Relaxed structures: SrAl2Si2

In SrAl2Si2, every Al atom was replaced by Cd, Sn or Pb. Each began in the structure of SrAl2Si2, and the atoms and the lattice relaxed within its symmetry.

SrAl2Si2 (P-3m1), relaxed in PBEsol (VASP):
{"group": "P-3m1", "cell": {"a": 4.178, "c": 7.327}, "sites": [["Al", "2d", "1/3", "2/3", 0.6262], ["Si", "2d", "1/3", "2/3", 0.2739], ["Sr", "1a", 0, 0, 0]]}

SrAl2Si2 (P-3m1), relaxed in rev-vdW-DF2 (Quantum ESPRESSO):
{"group": "P-3m1", "cell": {"a": 4.195, "c": 7.376}, "sites": [["Al", "2d", "1/3", "2/3", 0.6271], ["Si", "2d", "1/3", "2/3", 0.2743], ["Sr", "1a", 0, 0, 0]]}

SrAl2Si2 (P-3m1), relaxed in SCAN (VASP):
{"group": "P-3m1", "cell": {"a": 4.186, "c": 7.425}, "sites": [["Al", "2d", "1/3", "2/3", 0.6259], ["Si", "2d", "1/3", "2/3", 0.2784], ["Sr", "1a", 0, 0, 0]]}

SrCd2Si2 (P-3m1), relaxed in PBEsol (VASP):
{"group": "P-3m1", "cell": {"a": 4.464, "c": 7.073}, "sites": [["Cd", "2d", "1/3", "2/3", 0.6544], ["Si", "2d", "1/3", "2/3", 0.2696], ["Sr", "1a", 0, 0, 0]]}

SrSn2Si2 (P-3m1), relaxed in PBEsol (VASP):
{"group": "P-3m1", "cell": {"a": 4.703, "c": 6.781}, "sites": [["Si", "2d", "1/3", "2/3", 0.2607], ["Sn", "2d", "1/3", "2/3", 0.6542], ["Sr", "1a", 0, 0, 0]]}

SrPb2Si2 (P-3m1), relaxed in rev-vdW-DF2 (Quantum ESPRESSO):
{"group": "P-3m1", "cell": {"a": 4.858, "c": 7.041}, "sites": [["Pb", "2d", "1/3", "2/3", 0.6475], ["Si", "2d", "1/3", "2/3", 0.2421], ["Sr", "1a", 0, 0, 0]]}

SrPb2Si2 (P-3m1), relaxed in SCAN (VASP):
{"group": "P-3m1", "cell": {"a": 4.85, "c": 7.122}, "sites": [["Pb", "2d", "1/3", "2/3", 0.6444], ["Si", "2d", "1/3", "2/3", 0.249], ["Sr", "1a", 0, 0, 0]]}

SrPb2Si2 (P-3m1), relaxed in PW91 (SIESTA):
{"group": "P-3m1", "cell": {"a": 4.891, "c": 7.164}, "sites": [["Pb", "2d", "1/3", "2/3", 0.6457], ["Si", "2d", "1/3", "2/3", 0.2421], ["Sr", "1a", 0, 0, 0]]}

SrPb2Si2 (P-3m1), held on the lattice of SrAl2Si2, relaxed in PBEsol (VASP):
{"group": "P-3m1", "cell": {"a": 4.178, "c": 7.326}, "sites": [["Pb", "2d", "1/3", "2/3", 0.6457], ["Si", "2d", "1/3", "2/3", 0.2074], ["Sr", "1a", 0, 0, 0]]}
